Relaxed structures: Al5P2Sb3

One point defect at a time was put into Al5P2Sb3: Sb-on-Al antisite (next to 4 Sb); Sb vacancy (site 1 of 2); Sb vacancy (site 2 of 2). The perfect cell has 30 atoms. Its lattice was held, and the atoms relaxed.

A neutral Sb-on-Al antisite (next to 4 Sb) in Al5P2Sb3 (Imm2), 30-atom cell, relaxed in r2SCAN:
30
Lattice="-4.1644 0 -5.8524 8.3288 0 -5.8524 2.0822 -10.4726 2.9262" pbc="T T T"
Sb 3.988 0 -11.4
Sb 4.224 -2.629 -10.165
Al 2.112 -2.364 -8.653
Al 6.306 -2.35 -8.657
Sb 6.068 0 -7.522
Sb 2.063 0 -7.382
P 2.084 -4.329 -7.315
P 6.27 -4.261 -7.296
Sb 6.306 -7.844 -7.239
Al 0.009 -4.403 -6.035
Al 4.172 -4.38 -6.015
Al 4.121 0 -5.753
Al 4.195 -8.108 -5.727
Al 8.388 -8.123 -5.73
Al -0.003 0 -5.748
P 8.352 -6.211 -4.37
P 0.003 -6.144 -4.403
P 4.167 -6.144 -4.388
Sb 0.029 -2.28 -4.429
Sb 4.179 -2.261 -4.386
Al 2.092 -6.07 -3.109
Al 6.255 -6.093 -3.089
Al -2.081 -5.932 -3.133
Al 2.072 -2.336 -2.787
Sb 2.111 -8.193 -1.503
Sb 6.261 -8.212 -1.46
P 2.085 -4.328 -1.477
Sb 2.045 0 -1.46
Al 0.001 -4.541 -0.206
Al 4.154 -8.136 0.139

A neutral Sb-on-Al antisite (next to 4 Sb) in Al5P2Sb3 (Imm2), 30-atom cell, relaxed in PBEsol:
30
Lattice="-4.1536 0 -5.8312 8.3071 0 -5.8312 2.0768 -10.4422 2.9156" pbc="T T T"
Sb 3.889 0 -11.318
Sb 4.249 -2.629 -10.153
Al 2.136 -2.36 -8.631
Sb 6.013 0 -7.525
Sb 2.033 0 -7.372
P 2.083 -4.317 -7.288
P 6.243 -4.257 -7.258
Sb 6.325 -7.814 -7.238
Al 0.013 -4.4 -6.025
Al 4.152 -4.369 -5.993
Al 4.213 -8.082 -5.715
Al -0.025 0 -5.719
Al 4.086 0 -5.731
P 0.006 -6.12 -4.383
P 4.159 -6.125 -4.373
Sb 0.056 -2.285 -4.419
Sb 4.178 -2.254 -4.363
P 8.319 -6.185 -4.342
Al 6.229 -6.073 -3.078
Al 2.09 -6.042 -3.11
Al -2.078 -5.884 -3.147
Al -1.988 -2.351 -2.793
Al 2.077 -2.319 -2.752
Sb 2.133 -8.157 -1.504
P 2.083 -4.322 -1.468
Sb 6.255 -8.188 -1.447
Sb 1.974 0 -1.399
Al -0.001 -4.558 -0.231
Al 0.089 -8.092 0.123
Al 4.153 -8.123 0.163

A neutral Sb vacancy (site 1 of 2) in Al5P2Sb3 (Imm2), 30-atom cell, spin-polarized, relaxed in r2SCAN:
29
Lattice="-4.1644 0 -5.8524 8.3288 0 -5.8524 2.0822 -10.4726 2.9262" pbc="T T T"
Al 4.145 -0.179 -11.473
Al 5.612 -2.237 -8.753
Al 2.69 -2.283 -8.685
Sb 6.231 -8.223 -7.36
P 6.181 -4.241 -7.383
P 2.15 -4.227 -7.298
Sb 2.158 -0.026 -7.287
Sb 6.239 -0.01 -7.311
Al 0.01 -4.314 -6.015
Al 4.189 -4.367 -5.95
Al -0.012 -0.065 -5.783
Al 4.211 -8.153 -5.655
Al 8.319 -8.15 -5.731
P -0.005 -6.143 -4.43
P 8.311 -6.086 -4.413
P 4.195 -6.152 -4.346
Sb -0.255 -2.264 -4.33
Sb 4.42 -2.264 -4.294
Al -2.073 -6.065 -3.11
Al 2.078 -6.103 -3.11
Al 6.249 -6.042 -3.01
Al 2.064 -2.287 -2.881
Al 6.293 -10.456 -2.726
Sb 2.075 -8.228 -1.505
P 2.075 -4.277 -1.517
Sb 2.025 -0.024 -1.457
Sb 6.278 -8.173 -1.395
Al -0.042 -4.655 -0.452
Al 4.136 -8.161 0.136

A neutral Sb vacancy (site 1 of 2) in Al5P2Sb3 (Imm2), 30-atom cell, spin-polarized, relaxed in PBEsol:
29
Lattice="-4.1536 0 -5.8312 8.3071 0 -5.8312 2.0768 -10.4422 2.9156" pbc="T T T"
Al 4.142 -0.262 -11.288
Al 5.598 -2.183 -8.76
Al 2.669 -2.24 -8.698
P 6.141 -4.209 -7.4
Sb 6.238 -8.203 -7.321
P 2.144 -4.181 -7.298
Sb 2.158 -0.009 -7.278
Sb 6.269 -0.032 -7.248
Al 0.01 -4.303 -6.014
Al 4.171 -4.338 -5.958
Al -0.007 -0.07 -5.767
Al 8.319 -8.134 -5.683
Al 4.209 -8.104 -5.635
P 0.001 -6.12 -4.418
P 8.288 -6.081 -4.38
P 4.184 -6.107 -4.338
Sb -0.252 -2.265 -4.313
Sb 4.395 -2.25 -4.283
Al 2.076 -6.075 -3.108
Al -2.059 -6.042 -3.107
Al 6.227 -6.012 -3.004
Al 2.052 -2.283 -2.857
Al 6.279 -10.414 -2.718
Sb 2.075 -8.203 -1.505
P 2.069 -4.274 -1.507
Sb 6.257 -8.138 -1.379
Sb 1.981 -0.042 -1.406
Al -0.064 -4.739 -0.509
Al 4.115 -8.152 0.159

A neutral Sb vacancy (site 2 of 2) in Al5P2Sb3 (Imm2), 30-atom cell, spin-polarized, relaxed in r2SCAN:
29
Lattice="-4.1644 0 -5.8524 8.3288 0 -5.8524 2.0822 -10.4726 2.9262" pbc="T T T"
Sb 4.151 -2.183 -10.247
Al 2.061 -2.316 -8.648
Al 6.185 -2.234 -8.447
Sb 6.233 -8.29 -7.321
P 2.061 -4.292 -7.288
P 6.237 -4.345 -7.302
Sb 2.222 0 -7.291
Al 4.723 0 -6.132
Al -0.027 -4.371 -5.98
Al 4.154 -4.392 -5.973
Al 7.941 0 -5.946
Al 4.143 -8.157 -5.722
Al 0.008 0 -5.709
Al 8.268 -8.239 -5.521
Sb 4.227 -2.162 -4.506
P 0.015 -6.208 -4.427
P 4.143 -6.181 -4.362
P 8.32 -6.127 -4.376
Sb -0.079 -2.245 -4.303
Al -2.061 -6.121 -3.078
Al 2.055 -6.101 -3.054
Al 6.237 -6.081 -3.047
Al 2.12 -2.259 -2.861
Sb 6.309 -8.311 -1.58
P 2.097 -4.264 -1.5
Sb 2.003 -8.228 -1.377
Sb 1.976 0 -1.441
Al 0.021 -4.351 -0.152
Al 4.203 -8.213 0.066

A neutral Sb vacancy (site 2 of 2) in Al5P2Sb3 (Imm2), 30-atom cell, spin-polarized, relaxed in PBEsol (doubtful):
29
Lattice="-4.1536 0 -5.8312 8.3071 0 -5.8312 2.0768 -10.4422 2.9156" pbc="T T T"
Sb 4.157 -2.174 -10.195
Al 2.035 -2.311 -8.635
Al 6.151 -2.146 -8.312
Sb 6.234 -8.268 -7.28
P 2.038 -4.277 -7.258
P 6.217 -4.327 -7.267
Sb 2.218 0 -7.277
Al 4.805 0 -6.269
Al 4.131 -4.382 -5.957
Al -0.039 -4.35 -5.943
Al 7.939 0 -5.939
Al 4.112 -8.131 -5.719
Al 0.027 0 -5.658
Al 8.228 -8.296 -5.396
Sb 4.219 -2.118 -4.55
P 0.018 -6.199 -4.411
P 8.293 -6.115 -4.352
P 4.114 -6.165 -4.343
Sb -0.115 -2.237 -4.244
Al -2.052 -6.095 -3.074
Al 2.037 -6.092 -3.027
Al 6.208 -6.06 -3.041
Al 2.129 -2.247 -2.871
Sb 6.296 -8.324 -1.635
P 2.095 -4.244 -1.495
Sb 1.998 0 -1.437
Sb 1.962 -8.205 -1.328
Al 0.025 -4.348 -0.159
Al 4.206 -8.195 0.045
